Relaxed structures: Cu

In pure Cu, one Cu atom in 27 was replaced by Cr or Rh. All runs used one cell of 27 atoms, in which the atoms and the lattice relaxed.

Cr substituting for Cu in Cu (Fm-3m), 1 in 27, spin-polarized, relaxed in r2SCAN:
{"group": "Fm-3m", "cell": {"a": 10.773}, "sites": [["Cr", "4a", 0, 0, 0], ["Cu", "24e", 0, 0, 0.3331], ["Cu", "32f", 0.1667, 0.1667, 0.3333], ["Cu", "48h", 0, 0.1681, 0.1681]]}

Cr substituting for Cu in Cu (Fm-3m), 1 in 27, spin-polarized, relaxed in PBEsol:
{"group": "Fm-3m", "cell": {"a": 10.724}, "sites": [["Cr", "4a", 0, 0, 0], ["Cu", "24e", 0, 0, 0.3333], ["Cu", "32f", 0.1667, 0.1667, 0.3333], ["Cu", "48h", 0, 0.1675, 0.1675]]}

Rh substituting for Cu in Cu (Fm-3m), 1 in 27, relaxed in r2SCAN:
{"group": "Fm-3m", "cell": {"a": 10.765}, "sites": [["Cu", "24e", 0, 0, 0.3334], ["Cu", "32f", 0.1666, 0.1666, 0.3334], ["Cu", "48h", 0, 0.1681, 0.1681], ["Rh", "4a", 0, 0, 0]]}

Rh substituting for Cu in Cu (Fm-3m), 1 in 27, relaxed in PBEsol:
{"group": "Fm-3m", "cell": {"a": 10.725}, "sites": [["Cu", "24e", 0, 0, 0.3334], ["Cu", "32f", 0.1666, 0.1666, 0.3334], ["Cu", "48h", 0, 0.1681, 0.1681], ["Rh", "4a", 0, 0, 0]]}
